Relaxed structures: YTaAg2Cu8

Biaxial strain was applied to YTaAg2Cu8 in the (0001) plane. Positive strain is tensile. Indices refer to the conventional cell of the ordered crystal (R3m). On the cubic axes of the simpler crystal in which Y and Ta aren't told apart, (0001) is of the type {111}. The atoms and the rest of the lattice relaxed, so that the only stress is the imposed one.

YTaAg2Cu8 (R3m), relaxed in PBE (GPAW):
{"group": "R3m", "cell": {"a": 4.967, "c": 24.483}, "sites": [["Ag", "3a", 0, 0, 0.0048], ["Ag", "3a", 0, 0, 0.497], ["Cu", "3a", 0, 0, 0.3129], ["Cu", "3a", 0, 0, 0.8123], ["Cu", "9b", 0.0038, 0.5019, 0.0651], ["Cu", "9b", 0.1676, 0.3353, 0.8927], ["Ta", "3a", 0, 0, 0.1247], ["Y", "3a", 0, 0, 0.6249]]}

YTaAg2Cu8 (R3m), -2% biaxial strain in the (0001) plane, relaxed in r2SCAN (VASP):
{"group": "R3m", "cell": {"a": 4.808, "c": 24.627}, "sites": [["Ag", "3a", 0, 0, 0.5031], ["Ag", "3a", 0, 0, 0.9939], ["Cu", "3a", 0, 0, 0.1877], ["Cu", "3a", 0, 0, 0.687], ["Cu", "9b", 0.0014, 0.5007, 0.441], ["Cu", "9b", 0.1684, 0.3367, 0.2682], ["Ta", "3a", 0, 0, 0.8751], ["Y", "3a", 0, 0, 0.3754]]}

YTaAg2Cu8 (R3m), -2% biaxial strain in the (0001) plane, relaxed in PBE (GPAW):
{"group": "R3m", "cell": {"a": 4.867, "c": 24.904}, "sites": [["Ag", "3a", 0, 0, 0.5031], ["Ag", "3a", 0, 0, 0.994], ["Cu", "3a", 0, 0, 0.1878], ["Cu", "3a", 0, 0, 0.6871], ["Cu", "9b", 0.0015, 0.5008, 0.4408], ["Cu", "9b", 0.1682, 0.3364, 0.2683], ["Ta", "3a", 0, 0, 0.8751], ["Y", "3a", 0, 0, 0.3754]]}

YTaAg2Cu8 (R3m), -1% biaxial strain in the (0001) plane, relaxed in r2SCAN (VASP):
{"group": "R3m", "cell": {"a": 4.857, "c": 24.405}, "sites": [["Ag", "3a", 0, 0, 0.503], ["Ag", "3a", 0, 0, 0.9946], ["Cu", "3a", 0, 0, 0.1877], ["Cu", "3a", 0, 0, 0.687], ["Cu", "9b", 0.0016, 0.5008, 0.4409], ["Cu", "9b", 0.1686, 0.3371, 0.2682], ["Ta", "3a", 0, 0, 0.8751], ["Y", "3a", 0, 0, 0.3752]]}

YTaAg2Cu8 (R3m), -1% biaxial strain in the (0001) plane, relaxed in PBE (GPAW):
{"group": "R3m", "cell": {"a": 4.917, "c": 24.686}, "sites": [["Ag", "3a", 0, 0, 0.0054], ["Ag", "3a", 0, 0, 0.4969], ["Cu", "3a", 0, 0, 0.3129], ["Cu", "3a", 0, 0, 0.8123], ["Cu", "9b", 0.0034, 0.5017, 0.0651], ["Cu", "9b", 0.1675, 0.335, 0.8926], ["Ta", "3a", 0, 0, 0.1248], ["Y", "3a", 0, 0, 0.6248]]}

YTaAg2Cu8 (R3m), +1% biaxial strain in the (0001) plane, relaxed in r2SCAN (VASP):
{"group": "R3m", "cell": {"a": 4.955, "c": 24.013}, "sites": [["Ag", "3a", 0, 0, 0.5029], ["Ag", "3a", 0, 0, 0.9959], ["Cu", "3a", 0, 0, 0.1877], ["Cu", "3a", 0, 0, 0.687], ["Cu", "9b", 0.0021, 0.501, 0.4407], ["Cu", "9b", 0.169, 0.338, 0.268], ["Ta", "3a", 0, 0, 0.8753], ["Y", "3a", 0, 0, 0.375]]}

YTaAg2Cu8 (R3m), +1% biaxial strain in the (0001) plane, relaxed in PBE (GPAW):
{"group": "R3m", "cell": {"a": 5.016, "c": 24.295}, "sites": [["Ag", "3a", 0, 0, 0.503], ["Ag", "3a", 0, 0, 0.9958], ["Cu", "3a", 0, 0, 0.1877], ["Cu", "3a", 0, 0, 0.6871], ["Cu", "9b", 0.0023, 0.5011, 0.4406], ["Cu", "9b", 0.1688, 0.3375, 0.2681], ["Ta", "3a", 0, 0, 0.8753], ["Y", "3a", 0, 0, 0.375]]}

YTaAg2Cu8 (R3m), +2% biaxial strain in the (0001) plane, relaxed in r2SCAN (VASP):
{"group": "R3m", "cell": {"a": 5.004, "c": 23.828}, "sites": [["Ag", "3a", 0, 0, 0.0034], ["Ag", "3a", 0, 0, 0.4972], ["Cu", "3a", 0, 0, 0.3131], ["Cu", "3a", 0, 0, 0.8124], ["Cu", "9b", 0.0052, 0.5026, 0.0654], ["Cu", "9b", 0.1679, 0.3358, 0.8927], ["Ta", "3a", 0, 0, 0.1246], ["Y", "3a", 0, 0, 0.6251]]}

YTaAg2Cu8 (R3m), +2% biaxial strain in the (0001) plane, relaxed in PBE (GPAW):
{"group": "R3m", "cell": {"a": 5.066, "c": 24.109}, "sites": [["Ag", "3a", 0, 0, 0.5029], ["Ag", "3a", 0, 0, 0.9965], ["Cu", "3a", 0, 0, 0.1876], ["Cu", "3a", 0, 0, 0.687], ["Cu", "9b", 0.0027, 0.5013, 0.4405], ["Cu", "9b", 0.169, 0.338, 0.268], ["Ta", "3a", 0, 0, 0.8754], ["Y", "3a", 0, 0, 0.3749]]}

YTaAg2Cu8 (R3m), +2% biaxial strain in the (0001) plane, other dimensions held, relaxed in r2SCAN (VASP):
{"group": "R3m", "cell": {"a": 5.004, "c": 24.203}, "sites": [["Ag", "3a", 0, 0, 0.0045], ["Ag", "3a", 0, 0, 0.4969], ["Cu", "3a", 0, 0, 0.3131], ["Cu", "3a", 0, 0, 0.8123], ["Cu", "9b", 0.005, 0.5025, 0.0655], ["Cu", "9b", 0.168, 0.3359, 0.8923], ["Ta", "3a", 0, 0, 0.1247], ["Y", "3a", 0, 0, 0.625]]}

YTaAg2Cu8 (R3m), +2% biaxial strain in the (0001) plane, other dimensions held, relaxed in PBE (GPAW):
{"group": "R3m", "cell": {"a": 5.066, "c": 24.484}, "sites": [["Ag", "3a", 0, 0, 0.5032], ["Ag", "3a", 0, 0, 0.9954], ["Cu", "3a", 0, 0, 0.1877], ["Cu", "3a", 0, 0, 0.6871], ["Cu", "9b", 0.0027, 0.5014, 0.4409], ["Cu", "9b", 0.1689, 0.3378, 0.2679], ["Ta", "3a", 0, 0, 0.8754], ["Y", "3a", 0, 0, 0.375]]}
